Relaxed structures from a DFT study of interstitial B in Si2CN4 (Aea2)

They can include metastable forms and reference structures, such as a clean host or a free molecule. Learned potentials proposed many of the starting structures, and made any amorphous part.

A periodic cell (BC12N48Si24, charge +2, net moment 1 μB), relaxed in DD-RSH-CAM:
85
Lattice="10.9346 0 0 5.4673 -6.963 -7.2743 5.4673 6.963 -7.2743" pbc="T T T"
C 10.871 -0.057 -14.285
C 16.471 0.006 -14.279
N 19.565 1.394 -12.523
C 19.492 0.157 -12.247
N 19.468 -0.995 -12.054
C 13.659 -0.045 -11.895
N 13.431 1.128 -11.919
N 13.871 -1.215 -11.843
Si 13.122 -4.187 -9.686
Si 7.686 -4.122 -9.691
Si 15.855 -2.854 -9.706
Si 10.41 -2.811 -9.668
Si 16.964 2.753 -9.678
Si 14.206 4.122 -9.684
Si 11.456 2.81 -9.644
Si 8.726 4.179 -9.628
N 16.276 -1.24 -9.499
C 16.465 -0.064 -9.501
N 16.673 1.11 -9.467
N 10.765 -1.181 -9.445
C 10.927 0.001 -9.449
N 11.079 1.183 -9.422
N 11.614 -3.797 -8.928
N 17.084 -3.809 -8.918
N 8.891 -3.176 -8.919
N 14.347 -3.203 -8.942
N 7.515 3.184 -8.916
N 12.974 3.189 -8.918
N 15.716 3.693 -8.938
N 10.243 3.794 -8.909
Si 6.048 -4.187 -7.281
Si 11.441 -4.141 -7.255
Si 14.144 -2.764 -7.312
Si 13.135 2.818 -7.256
Si 15.886 4.035 -7.286
Si 8.715 -2.817 -7.247
Si 7.694 2.79 -7.25
Si 10.408 4.164 -7.236
N 14.161 -1.114 -7.068
C 13.826 0.038 -7.064
N 16.273 5.757 -7.111
N 11.291 -5.795 -6.951
N 8.342 -1.204 -6.982
C 8.19 -0.022 -7.029
N 8.029 1.157 -7.031
N 13.525 1.187 -7.018
N 10.739 5.808 -7.003
N 5.343 -5.773 -6.83
N 7.478 -3.799 -6.491
N 12.868 -3.53 -6.485
N 10.191 -3.246 -6.492
N 6.174 3.168 -6.494
N 11.642 3.203 -6.497
N 8.9 3.758 -6.497
N 14.377 3.793 -6.509
B 15 -5.079 -6.398
N 15.534 -3.556 -6.411
Si 13.146 -3.989 -4.871
Si 7.67 -4.19 -4.807
Si 4.947 -2.843 -4.776
Si 10.403 -2.849 -4.835
N 5.356 -1.227 -4.845
Si 5.981 2.789 -4.825
Si 11.472 2.79 -4.84
Si 8.719 4.107 -4.826
Si 14.216 4.168 -4.846
C 5.473 -0.037 -4.749
N 10.794 -1.22 -4.606
C 11.012 -0.044 -4.632
N 5.59 1.143 -4.639
N 11.247 1.128 -4.615
N 11.65 -3.848 -4.085
N 8.906 -3.245 -4.07
N 7.481 3.161 -4.077
N 12.956 3.307 -4.067
N 10.217 3.687 -4.077
N 4.765 3.789 -4.078
N 6.162 -3.794 -4.048
N 3.424 -3.133 -4.033
N 8.447 -1.2 -2.17
C 2.728 0.025 -2.191
C 8.225 -0.028 -2.216
N 8.018 1.145 -2.205
N 2.542 1.205 -2.195
N 2.898 -1.152 -2.133

A periodic cell (BC12N48Si24, charge +1), relaxed in DD-RSH-CAM:
85
Lattice="10.9346 0 0 5.4673 -6.963 -7.2743 5.4673 6.963 -7.2743" pbc="T T T"
C 16.384 0.022 -14.311
N 13.479 1.242 -11.961
N 19.284 -1.231 -11.885
N 13.776 -1.124 -11.87
C 19.118 -0.046 -11.892
C 13.629 0.061 -11.927
N 18.941 1.131 -11.856
Si 10.428 -2.831 -9.668
Si 15.792 -2.695 -9.666
Si 11.431 2.818 -9.67
Si 16.96 2.789 -9.669
Si 8.732 4.128 -9.669
Si 13.153 -4.167 -9.643
Si 7.589 -4.024 -9.601
Si 14.177 4.12 -9.633
N 10.718 -1.179 -9.474
N 15.894 -1.03 -9.472
C 10.906 -0.001 -9.485
C 16.374 0.055 -9.456
N 11.087 1.178 -9.457
N 16.855 1.144 -9.395
N 11.651 -3.759 -8.89
N 17.132 -3.397 -8.879
N 8.943 -3.277 -8.883
N 14.363 -3.224 -8.873
N 12.911 3.217 -8.885
N 7.463 3.337 -8.865
N 15.637 3.557 -8.891
N 10.203 3.776 -8.887
B 6.444 -6.161 -7.996
C 6 6.331 -7.651
N 5.731 -5.448 -7.155
Si 11.471 -4.137 -7.222
Si 5.996 -3.811 -7.211
Si 8.793 -2.755 -7.233
Si 14.145 -2.785 -7.224
N 8.548 -1.098 -7.174
Si 7.701 2.834 -7.226
Si 13.053 2.795 -7.226
Si 15.816 3.797 -7.228
Si 10.378 4.176 -7.213
N 5.435 5.455 -7.193
N 13.61 -1.198 -7.066
C 13.502 -0.016 -7.064
C 8.366 0.073 -7.149
N 8.212 1.253 -7.095
N 11.071 -5.761 -7.007
N 13.378 1.168 -7.017
N 10.745 5.806 -7.037
N 12.985 -3.807 -6.468
N 10.264 -3.17 -6.457
N 8.858 3.848 -6.467
N 7.5 -3.512 -6.427
N 15.671 -2.947 -6.446
N 6.167 3.023 -6.447
N 11.584 3.216 -6.444
N 14.332 3.666 -6.445
Si 13.132 -4.193 -4.811
Si 7.655 -4.07 -4.818
Si 4.904 -2.762 -4.761
Si 10.411 -2.81 -4.785
Si 6.018 2.775 -4.751
Si 11.413 2.827 -4.778
Si 14.184 4.097 -4.784
Si 8.701 4.21 -4.794
C 10.901 0.012 -4.564
N 10.772 -1.172 -4.533
N 11.041 1.198 -4.531
C 5.442 0.002 -4.421
N 5.678 1.167 -4.424
N 5.186 -1.157 -4.345
N 6.145 -3.728 -4.052
N 4.769 3.743 -4.059
N 11.633 -3.78 -4.047
N 3.404 -3.22 -4.037
N 8.9 -3.175 -4.027
N 12.96 3.122 -4.017
N 7.514 3.211 -4.035
N 10.22 3.836 -4.047
N 2.937 -1.064 -2.275
N 8.007 1.144 -2.171
N 8.511 -1.189 -2.069
C 2.564 0.022 -2.131
C 8.253 -0.021 -2.139
N 2.003 1.121 -1.807

A periodic cell (BC12N48Si24, net moment 1 μB), relaxed in DD-RSH-CAM:
85
Lattice="10.9346 0 0 5.4673 -6.963 -7.2743 5.4673 6.963 -7.2743" pbc="T T T"
C 16.382 0.024 -14.288
N 19.295 -1.211 -11.887
N 13.762 -1.13 -11.865
C 19.129 -0.026 -11.893
C 13.616 0.055 -11.916
N 13.47 1.238 -11.936
N 18.954 1.152 -11.859
Si 10.413 -2.826 -9.656
Si 15.802 -2.711 -9.66
Si 16.963 2.779 -9.664
Si 13.144 -4.171 -9.634
Si 7.596 -4.1 -9.595
Si 11.397 2.838 -9.65
Si 14.171 4.112 -9.629
Si 8.686 4.253 -9.638
N 10.726 -1.173 -9.468
N 15.856 -1.038 -9.472
C 10.895 0.008 -9.472
C 16.352 0.041 -9.464
N 16.844 1.125 -9.415
N 11.062 1.19 -9.436
N 11.642 -3.759 -8.886
N 17.137 -3.412 -8.882
N 8.932 -3.263 -8.885
N 14.359 -3.231 -8.871
N 12.898 3.222 -8.881
N 7.468 3.287 -8.872
N 15.624 3.536 -8.889
N 10.19 3.813 -8.881
B 6.545 -6.179 -8.063
C 6.101 6.299 -7.724
N 5.496 5.45 -7.257
N 5.782 -5.504 -7.197
Si 11.46 -4.135 -7.217
Si 5.994 -3.867 -7.222
Si 8.775 -2.763 -7.236
Si 14.149 -2.798 -7.219
N 8.516 -1.105 -7.151
Si 7.697 2.832 -7.233
Si 13.055 2.802 -7.223
Si 15.831 3.82 -7.234
Si 10.37 4.185 -7.211
N 13.654 -1.192 -7.061
C 13.532 -0.011 -7.059
C 8.345 0.068 -7.119
N 8.2 1.248 -7.054
N 11.065 -5.759 -6.999
N 13.398 1.173 -7.019
N 10.763 5.806 -6.981
N 12.968 -3.79 -6.455
N 10.252 -3.172 -6.452
N 14.336 3.687 -6.452
N 8.855 3.838 -6.459
N 7.491 -3.526 -6.422
N 15.662 -3.01 -6.439
N 6.162 3.024 -6.441
N 11.585 3.22 -6.442
Si 13.133 -4.164 -4.79
Si 7.634 -4.074 -4.813
Si 4.887 -2.768 -4.758
Si 10.392 -2.809 -4.779
Si 11.423 2.829 -4.773
Si 14.185 4.109 -4.783
Si 8.7 4.204 -4.791
Si 6.013 2.775 -4.748
C 10.893 0.014 -4.572
N 11.031 1.199 -4.554
N 10.75 -1.17 -4.542
N 5.22 -1.159 -4.406
C 5.443 0.006 -4.439
N 5.677 1.172 -4.418
N 4.772 3.756 -4.052
N 11.618 -3.78 -4.045
N 6.124 -3.736 -4.038
N 3.388 -3.182 -4.018
N 8.881 -3.178 -4.023
N 12.964 3.139 -4.021
N 7.509 3.213 -4.024
N 10.215 3.826 -4.044
C 2.767 0.119 -2.391
N 7.987 1.135 -2.168
N 8.512 -1.193 -2.062
N 2.808 -1.081 -2.097
C 8.246 -0.027 -2.132
N 2.05 1.13 -1.846

A periodic cell (BC12N48Si24, charge -1), relaxed in DD-RSH-CAM:
85
Lattice="10.9346 0 0 5.4673 -6.963 -7.2743 5.4673 6.963 -7.2743" pbc="T T T"
C 16.405 -0.01 -14.33
B 11.999 -0.114 -13.616
C 13.11 -0.095 -12.436
N 13.657 -1.201 -12.031
C 19.133 0.029 -11.887
N 13.379 1.087 -11.94
N 18.92 1.201 -11.877
N 19.347 -1.143 -11.838
Si 13.135 -4.154 -9.686
Si 7.66 -4.137 -9.693
Si 10.405 -2.818 -9.677
Si 15.856 -2.806 -9.697
Si 11.482 2.811 -9.679
Si 16.916 2.845 -9.668
Si 8.743 4.143 -9.675
Si 14.198 4.14 -9.691
N 10.745 -1.179 -9.451
C 10.941 -0.002 -9.462
C 16.378 0.019 -9.482
N 16.541 1.203 -9.461
N 16.238 -1.167 -9.443
N 11.116 1.176 -9.421
N 11.628 -3.768 -8.917
N 17.077 -3.798 -8.932
N 8.893 -3.202 -8.924
N 14.36 -3.201 -8.921
N 7.504 3.2 -8.927
N 12.984 3.197 -8.91
N 10.249 3.76 -8.927
N 15.721 3.845 -8.901
C 15.802 -6.84 -7.27
Si 6.02 -4.204 -7.252
Si 11.462 -4.152 -7.25
Si 8.721 -2.827 -7.251
Si 14.207 -2.823 -7.255
Si 7.678 2.813 -7.258
Si 10.414 4.126 -7.255
Si 13.184 2.847 -7.243
Si 15.936 4.248 -7.224
C 8.175 -0.012 -7.069
N 7.92 1.152 -7.059
N 10.741 5.778 -7.053
N 5.895 -5.938 -7.004
N 11.139 -5.797 -7.031
N 8.425 -1.175 -7.041
N 13.919 -1.159 -7.029
C 13.734 0.022 -7.038
N 13.555 1.203 -7
N 5.538 5.909 -6.94
N 7.495 -3.752 -6.505
N 12.957 -3.736 -6.49
N 15.692 -3.283 -6.497
N 10.229 -3.209 -6.502
N 6.187 3.233 -6.488
N 11.666 3.208 -6.497
N 8.933 3.697 -6.51
N 14.399 3.847 -6.497
Si 8.659 4.216 -4.861
Si 7.665 -4.268 -4.843
Si 13.127 -4.116 -4.823
Si 4.952 -2.846 -4.838
Si 10.373 -2.827 -4.831
Si 6.002 2.814 -4.828
Si 11.439 2.841 -4.831
Si 14.202 4.179 -4.818
N 5.287 -1.19 -4.696
C 5.452 -0.009 -4.688
N 10.68 -1.164 -4.634
C 10.902 0.009 -4.643
N 5.608 1.173 -4.649
N 11.126 1.182 -4.617
N 6.174 -3.756 -4.061
N 11.632 -3.723 -4.06
N 8.894 -3.261 -4.07
N 3.437 -3.189 -4.072
N 7.502 3.155 -4.074
N 12.957 3.231 -4.081
N 4.766 3.759 -4.07
N 10.205 3.791 -4.091
N 2.935 -1.173 -2.175
N 8.341 -1.188 -2.249
C 2.747 0.004 -2.231
C 8.175 -0.008 -2.219
N 2.563 1.181 -2.246
N 7.983 1.167 -2.181

A periodic cell (BC12N48Si24, charge -2, net moment 1 μB), relaxed in DD-RSH-CAM:
85
Lattice="10.9346 0 0 5.4673 -6.963 -7.2743 5.4673 6.963 -7.2743" pbc="T T T"
C 16.409 0.012 -14.295
C 21.118 0.081 -13.719
C 20.009 0.121 -12.678
N 19.549 1.298 -12.333
N 19.605 -1.031 -12.182
N 13.864 -1.208 -11.893
C 13.651 -0.035 -11.89
N 13.437 1.139 -11.843
Si 13.114 -4.139 -9.672
Si 10.358 -2.818 -9.668
Si 15.866 -2.845 -9.676
Si 16.966 2.773 -9.693
Si 11.417 2.857 -9.651
Si 14.222 4.136 -9.688
Si 7.637 -4.258 -9.638
Si 8.621 4.294 -9.612
N 16.183 -1.192 -9.541
C 16.358 -0.017 -9.503
N 10.685 -1.156 -9.417
C 10.875 0.023 -9.444
N 11.081 1.201 -9.415
N 16.507 1.163 -9.417
N 11.616 -3.745 -8.92
N 17.064 -3.745 -8.875
N 8.879 -3.254 -8.897
N 14.349 -3.199 -8.923
N 7.53 3.071 -8.929
N 12.962 3.224 -8.926
N 10.208 3.841 -8.911
N 15.745 3.784 -8.947
Si 14.194 -2.796 -7.253
Si 7.658 2.779 -7.256
Si 13.147 2.851 -7.256
Si 15.887 4.215 -7.269
Si 5.928 -4.21 -7.225
Si 11.471 -4.128 -7.248
Si 8.694 -2.88 -7.24
Si 10.387 4.168 -7.244
N 5.563 -5.915 -7.076
N 13.958 -1.128 -7.089
C 13.691 0.033 -7.085
N 13.427 1.193 -7.054
N 16.233 5.928 -7.111
N 11.202 -5.788 -7.04
N 8.354 -1.226 -7.012
C 8.152 -0.05 -7.008
N 7.945 1.125 -6.954
N 10.685 5.811 -6.956
N 7.463 -3.824 -6.473
N 12.933 -3.659 -6.502
N 10.207 -3.241 -6.483
N 15.675 -3.209 -6.464
N 6.175 3.248 -6.495
N 11.643 3.232 -6.494
N 8.902 3.707 -6.485
N 14.399 3.752 -6.527
Si 13.304 -4.24 -4.881
Si 14.227 4.297 -4.867
Si 7.651 -4.17 -4.803
Si 10.466 -2.884 -4.821
Si 4.904 -2.8 -4.79
Si 5.97 2.847 -4.831
Si 11.515 2.82 -4.823
Si 8.733 4.101 -4.828
C 11.007 -0.039 -4.651
N 11.193 1.142 -4.665
N 5.339 -1.166 -4.631
N 10.803 -1.22 -4.617
C 5.468 0.019 -4.65
N 5.622 1.201 -4.647
N 11.695 -3.883 -4.103
N 8.928 -3.247 -4.072
N 7.489 3.187 -4.068
N 10.227 3.702 -4.064
N 4.766 3.78 -4.057
N 6.154 -3.75 -4.047
N 3.402 -3.102 -4.025
N 12.988 3.269 -4.049
N 8.408 -1.173 -2.236
C 8.197 0.001 -2.226
N 7.984 1.174 -2.188
N 2.367 1.099 -2.072
N 2.592 -1.203 -1.896
C 1.999 -0.069 -1.596
B 0.738 -0.071 -0.507

A periodic cell (BC12N48Si24, charge -3), relaxed in DD-RSH-CAM:
85
Lattice="10.9346 0 0 5.4673 -6.963 -7.2743 5.4673 6.963 -7.2743" pbc="T T T"
C 10.938 0.025 -14.32
N 19.28 -1.175 -11.911
N 13.88 -1.138 -11.909
C 13.709 0.041 -11.944
C 19.084 0.001 -11.941
N 13.524 1.219 -11.917
N 18.901 1.177 -11.911
Si 7.671 -4.26 -9.698
Si 13.152 -4.072 -9.716
Si 10.387 -2.797 -9.722
Si 15.898 -2.8 -9.695
Si 11.475 2.841 -9.724
Si 16.939 2.86 -9.691
Si 8.715 4.219 -9.714
Si 14.221 4.209 -9.697
N 10.607 -1.121 -9.509
N 16.249 -1.148 -9.511
C 10.952 0.019 -9.533
C 16.397 0.034 -9.523
N 11.302 1.159 -9.52
N 16.538 1.218 -9.494
N 11.683 -3.62 -8.968
N 8.901 -3.229 -8.957
N 12.977 3.276 -8.953
N 10.198 3.659 -8.971
N 17.105 -3.735 -8.918
N 14.39 -3.14 -8.931
N 7.496 3.196 -8.931
N 15.714 3.802 -8.918
Si 11.442 -4.231 -7.351
Si 10.409 4.259 -7.357
N 11.088 -5.818 -7.324
Si 8.747 -2.838 -7.297
Si 14.19 -2.785 -7.25
Si 7.677 2.826 -7.261
Si 13.123 2.884 -7.284
N 10.749 5.859 -7.256
Si 5.971 -4.096 -7.247
Si 15.907 4.144 -7.229
N 8.405 -1.185 -7.083
N 13.804 -1.135 -7.064
C 8.218 -0.006 -7.086
C 13.643 0.047 -7.087
N 8.046 1.173 -7.063
N 13.467 1.228 -7.091
N 5.593 -5.749 -7.01
N 5.326 5.8 -7.015
N 12.956 -3.766 -6.544
N 7.499 -3.744 -6.518
N 10.241 -3.228 -6.53
N 15.709 -3.101 -6.485
N 6.157 3.134 -6.476
N 11.631 3.274 -6.534
N 8.911 3.789 -6.533
N 14.373 3.791 -6.517
Si 13.134 -4.13 -4.874
Si 10.417 -2.808 -4.881
Si 11.46 2.857 -4.881
Si 8.74 4.173 -4.877
Si 7.673 -4.104 -4.85
Si 4.936 -2.656 -4.769
Si 5.981 2.688 -4.756
Si 14.189 4.148 -4.84
N 10.757 -1.156 -4.699
C 10.922 0.026 -4.725
N 11.062 1.209 -4.743
N 5.272 -1.108 -4.382
N 5.693 1.172 -4.244
N 6.173 -3.74 -4.112
N 11.631 -3.742 -4.091
N 3.413 -3.209 -4.109
N 8.914 -3.16 -4.091
N 7.524 3.24 -4.107
N 12.956 3.199 -4.1
N 4.769 3.808 -4.116
N 10.239 3.79 -4.091
C 5.324 0.022 -3.727
N 2.345 1.083 -2.254
N 2.832 -1.173 -2.215
N 8.461 -1.101 -2.222
C 3.181 0.091 -2.225
B 4.746 0.067 -2.193
C 8.264 0.078 -2.228
N 8.095 1.256 -2.193
C 5.306 0.022 -0.648

A periodic cell (BC12N48Si24, charge -2, atomic moments summing to 0.5 μB), relaxed in r2SCAN:
85
Lattice="10.9346 0 0 5.4673 -6.963 -7.2743 5.4673 6.963 -7.2743" pbc="T T T"
C 16.401 0.014 -14.271
C 21.121 0.075 -13.705
C 20.009 0.122 -12.658
N 19.589 1.327 -12.317
N 19.558 -1.022 -12.146
N 13.833 -1.231 -11.865
C 13.647 -0.039 -11.869
N 13.46 1.152 -11.81
Si 7.64 -4.261 -9.659
Si 13.108 -4.141 -9.682
Si 10.354 -2.817 -9.681
Si 15.862 -2.848 -9.687
Si 16.97 2.768 -9.706
Si 11.416 2.859 -9.669
Si 14.226 4.134 -9.699
Si 8.623 4.29 -9.629
N 16.209 -1.209 -9.501
C 16.348 -0.015 -9.471
N 10.711 -1.173 -9.38
C 10.875 0.024 -9.416
N 11.054 1.22 -9.377
N 16.455 1.183 -9.374
N 7.549 3.034 -8.952
N 12.973 3.198 -8.953
N 15.764 3.811 -8.976
N 11.6 -3.767 -8.943
N 17.054 -3.773 -8.903
N 8.865 -3.237 -8.919
N 14.332 -3.175 -8.948
N 10.221 3.865 -8.934
Si 11.475 -4.124 -7.262
Si 8.694 -2.884 -7.252
Si 14.198 -2.798 -7.269
Si 7.653 2.776 -7.269
Si 13.151 2.857 -7.273
Si 10.384 4.169 -7.257
Si 15.884 4.219 -7.291
Si 5.931 -4.211 -7.243
N 5.553 -5.903 -7.06
N 13.945 -1.141 -7.054
C 13.706 0.039 -7.058
N 16.249 5.918 -7.1
N 11.17 -5.768 -7.007
N 8.3 -1.251 -6.982
C 8.13 -0.056 -6.985
N 13.472 1.218 -7.015
N 7.951 1.136 -6.917
N 10.702 5.795 -6.918
N 14.387 3.787 -6.551
N 7.473 -3.851 -6.499
N 12.942 -3.668 -6.521
N 10.218 -3.218 -6.51
N 15.688 -3.196 -6.488
N 6.161 3.24 -6.519
N 11.635 3.214 -6.521
N 8.893 3.717 -6.507
Si 13.294 -4.234 -4.889
Si 14.226 4.301 -4.878
Si 7.653 -4.17 -4.821
Si 10.464 -2.889 -4.839
Si 4.904 -2.804 -4.807
Si 11.518 2.821 -4.842
Si 5.972 2.85 -4.848
Si 8.735 4.093 -4.843
C 5.465 0.019 -4.651
N 5.373 -1.182 -4.623
N 10.843 -1.242 -4.588
C 11.022 -0.043 -4.629
N 5.586 1.219 -4.641
N 11.183 1.156 -4.636
N 11.68 -3.915 -4.127
N 6.145 -3.775 -4.073
N 8.917 -3.224 -4.092
N 3.387 -3.075 -4.051
N 7.501 3.159 -4.088
N 13.002 3.26 -4.077
N 10.24 3.719 -4.084
N 4.781 3.811 -4.081
N 8.381 -1.192 -2.2
C 8.202 0 -2.198
N 2.41 1.097 -2.079
N 8.019 1.191 -2.15
N 2.576 -1.225 -1.863
C 1.997 -0.067 -1.573
B 0.745 -0.059 -0.514

A periodic cell (BC12N48Si24, charge +2, atomic moments summing to 0.5 μB), relaxed in r2SCAN:
85
Lattice="10.9346 0 0 5.4673 -6.963 -7.2743 5.4673 6.963 -7.2743" pbc="T T T"
C 16.425 -0.067 -14.286
N 13.737 -1.272 -11.934
C 13.595 -0.076 -11.913
N 19.249 -1.195 -11.799
C 19.151 0.008 -11.831
N 13.425 1.115 -11.839
N 19.061 1.21 -11.808
Si 15.91 -2.731 -9.758
Si 13.091 -4.203 -9.739
Si 7.69 -4.132 -9.701
Si 10.435 -2.829 -9.685
Si 11.449 2.775 -9.689
Si 16.939 2.837 -9.694
Si 14.185 4.037 -9.725
Si 8.741 4.179 -9.674
N 15.8 -1.086 -9.474
C 16.186 0.066 -9.464
C 10.949 -0.038 -9.415
N 11.057 1.16 -9.424
N 16.523 1.218 -9.399
N 10.846 -1.239 -9.338
N 7.516 3.186 -8.951
N 10.263 3.784 -8.95
N 15.714 3.847 -8.957
N 11.654 -3.847 -8.942
N 14.531 -3.549 -8.859
N 17.208 -3.479 -8.935
N 8.951 -3.25 -8.941
N 12.986 3.112 -8.946
B 15.063 -5.064 -8.812
N 15.985 -5.552 -7.703
C 16.057 -6.782 -7.361
Si 6.002 -3.965 -7.319
Si 8.743 -2.868 -7.277
N 13.699 -1.239 -7.274
Si 7.663 2.782 -7.287
Si 13.174 2.787 -7.261
Si 10.43 4.086 -7.268
Si 15.861 4.207 -7.281
Si 11.479 -4.205 -7.246
Si 14.186 -2.837 -7.219
C 13.66 -0.032 -7.154
N 16.1 5.974 -7.141
N 11.174 -5.843 -7.039
N 8.314 -1.255 -7.009
C 8.108 -0.062 -7.043
N 7.877 1.123 -7.021
N 13.614 1.163 -7.008
N 10.758 5.711 -6.935
N 7.507 -3.894 -6.537
N 12.997 -3.826 -6.496
N 10.251 -3.237 -6.52
N 15.726 -3.094 -6.482
N 11.654 3.117 -6.527
N 6.179 3.309 -6.524
N 8.924 3.675 -6.532
N 14.362 3.832 -6.526
Si 10.398 -2.849 -4.851
Si 11.487 2.775 -4.85
Si 5.985 2.853 -4.871
Si 8.753 4.098 -4.887
Si 7.643 -4.219 -4.843
Si 13.16 -4.145 -4.805
Si 4.954 -2.778 -4.79
Si 14.199 4.162 -4.83
N 10.696 -1.213 -4.577
C 5.479 0.031 -4.605
C 10.893 -0.024 -4.61
N 5.598 1.232 -4.621
N 11.064 1.17 -4.564
N 5.375 -1.167 -4.517
N 6.144 -3.812 -4.091
N 11.626 -3.795 -4.093
N 8.879 -3.255 -4.113
N 3.417 -3.117 -4.086
N 7.536 3.121 -4.106
N 13.012 3.132 -4.111
N 4.803 3.831 -4.097
N 10.276 3.799 -4.124
N 8.247 -1.25 -2.223
C 8.236 -0.074 -2.154
N 2.93 -1.153 -2.1
C 2.64 0.017 -2.117
N 2.318 1.184 -2.061
N 8.36 1.179 -2.023

A periodic cell (BC12N48Si24, atomic moments summing to 0.6 μB), relaxed in r2SCAN:
85
Lattice="10.9346 0 0 5.4673 -6.963 -7.2743 5.4673 6.963 -7.2743" pbc="T T T"
C 16.339 -0.051 -14.22
B 12.611 0.778 -12.92
C 12.978 -0.676 -12.582
N 13.61 -1.528 -12.095
N 13.423 1.455 -12.078
N 19.241 -1.174 -11.789
C 19.162 0.028 -11.837
N 19.084 1.23 -11.819
N 10.294 -3.071 -11.33
Si 16.937 2.793 -9.654
Si 11.507 2.889 -9.676
Si 13.115 -4.197 -9.612
Si 7.717 -4.128 -9.632
Si 15.881 -2.859 -9.647
Si 10.441 -2.755 -9.649
Si 8.74 4.156 -9.637
Si 14.256 4.194 -9.619
C 11.007 0.05 -9.469
N 11.101 1.252 -9.499
N 10.917 -1.153 -9.39
N 16.273 -1.23 -9.422
C 16.395 -0.027 -9.436
N 16.524 1.171 -9.392
N 11.602 -3.794 -8.899
N 17.096 -3.849 -8.896
N 14.343 -3.184 -8.933
N 8.903 -3.087 -8.918
N 7.537 3.137 -8.919
N 13.032 3.192 -8.915
N 10.27 3.818 -8.896
N 15.773 3.818 -8.894
C 16.351 -6.801 -7.255
Si 14.18 -2.832 -7.251
Si 7.619 2.758 -7.251
Si 11.457 -4.193 -7.224
Si 6.075 -4.082 -7.19
Si 8.817 -2.684 -7.248
Si 13.215 2.841 -7.239
Si 10.424 4.09 -7.212
Si 15.913 4.281 -7.231
N 11.146 -5.842 -6.992
N 13.847 -1.19 -7.015
N 8.832 -1.006 -7.018
C 8.242 0.044 -7.009
C 13.717 0.01 -7.023
N 13.59 1.21 -6.972
N 5.377 5.912 -6.951
N 7.655 1.097 -6.947
N 10.587 5.738 -6.849
N 6.158 -5.801 -6.699
N 12.966 -3.788 -6.482
N 7.468 -3.378 -6.476
N 15.669 -3.255 -6.484
N 10.25 -3.24 -6.464
N 11.702 3.193 -6.477
N 6.191 3.311 -6.466
N 8.972 3.496 -6.481
N 14.404 3.848 -6.478
Si 13.154 -4.132 -4.803
Si 7.692 -3.86 -4.821
Si 4.901 -2.759 -4.831
Si 10.469 -2.808 -4.81
Si 5.958 2.847 -4.825
Si 11.546 2.796 -4.809
Si 8.764 3.811 -4.825
Si 14.228 4.19 -4.798
N 5.214 -1.108 -4.734
C 5.302 0.088 -4.707
N 11.046 -1.228 -4.636
C 11.095 -0.026 -4.625
N 11.16 1.177 -4.561
N 5.357 1.291 -4.638
N 11.627 -3.837 -4.056
N 10.272 3.711 -4.051
N 6.18 -3.557 -4.025
N 3.408 -3.127 -4.049
N 8.941 -2.97 -4.036
N 7.507 2.972 -4.04
N 13.036 3.183 -4.04
N 2.865 -1.187 -2.056
C 2.778 0.018 -2.099
N 2.696 1.224 -2.076
C 8.222 0 -1.967
N 8.409 -1.185 -1.92
N 8.022 1.186 -1.936

A periodic cell (BC12N48Si24, charge -2, atomic moments summing to 0.5 μB), relaxed in r2SCAN:
85
Lattice="10.9346 0 0 5.4673 -6.963 -7.2743 5.4673 6.963 -7.2743" pbc="T T T"
C 16.375 0.047 -14.29
N 18.954 1.208 -11.968
C 19.089 0.015 -11.905
N 13.783 -1.227 -11.792
N 19.193 -1.182 -11.78
C 13.599 -0.032 -11.835
N 13.427 1.165 -11.802
N 10.295 -3.023 -11.386
Si 7.69 -4.22 -9.711
Si 13.114 -4.174 -9.68
Si 15.882 -2.864 -9.694
Si 10.392 -2.768 -9.698
Si 16.937 2.789 -9.692
Si 11.424 2.893 -9.68
Si 14.209 4.12 -9.688
Si 8.665 4.214 -9.662
C 16.443 -0.048 -9.486
N 16.712 1.126 -9.491
N 16.181 -1.221 -9.435
C 10.862 0.064 -9.408
N 11.039 1.258 -9.411
N 10.674 -1.128 -9.335
N 17.124 -3.791 -8.972
N 11.627 -3.708 -8.932
N 8.9 -3.235 -8.946
N 14.368 -3.227 -8.943
N 7.491 3.193 -8.911
N 12.947 3.225 -8.93
N 15.672 3.651 -8.94
N 10.21 3.865 -8.919
N 5.923 5.629 -7.473
N 5.87 -5.96 -7.292
Si 6.015 -4.312 -7.299
Si 11.464 -4.084 -7.269
Si 8.695 -2.85 -7.274
Si 14.254 -2.821 -7.267
Si 13.198 2.894 -7.259
Si 16.028 4.223 -7.308
Si 7.639 2.803 -7.229
Si 10.383 4.179 -7.239
N 8.292 -1.221 -7.059
N 13.925 -1.15 -7.078
C 8.195 -0.019 -7.068
C 13.753 0.047 -7.063
N 11.094 -5.724 -7.022
N 8.125 1.185 -7.042
N 13.563 1.244 -7.016
N 10.718 5.819 -6.946
N 7.511 -3.821 -6.505
N 12.966 -3.705 -6.512
N 15.733 -3.267 -6.496
N 10.228 -3.148 -6.516
N 6.119 3.063 -6.471
N 11.653 3.234 -6.519
N 8.874 3.779 -6.492
N 14.415 3.916 -6.546
Si 11.497 2.831 -4.853
Si 14.237 4.198 -4.852
Si 7.622 -4.15 -4.83
Si 13.135 -4.111 -4.845
Si 10.38 -2.825 -4.835
Si 4.911 -2.691 -4.814
Si 5.894 2.67 -4.774
Si 8.686 4.1 -4.812
N 10.747 -1.192 -4.566
C 10.937 -0.001 -4.625
N 11.124 1.19 -4.638
N 5.153 -1.079 -4.537
N 5.3 1.234 -4.273
N 11.605 -3.793 -4.097
N 6.135 -3.716 -4.072
N 3.389 -3.184 -4.051
N 8.873 -3.203 -4.093
N 7.491 3.086 -4.086
N 13.032 3.153 -4.121
N 10.243 3.76 -4.1
C 4.726 0.067 -4.008
B 3.488 0.058 -2.939
N 2.579 1.04 -2.253
N 8.467 -1.191 -2.167
N 2.821 -1.056 -2.218
C 8.203 -0.015 -2.142
N 7.941 1.16 -2.053
C 1.988 -0.074 -1.58
C 0.874 -0.128 -0.539
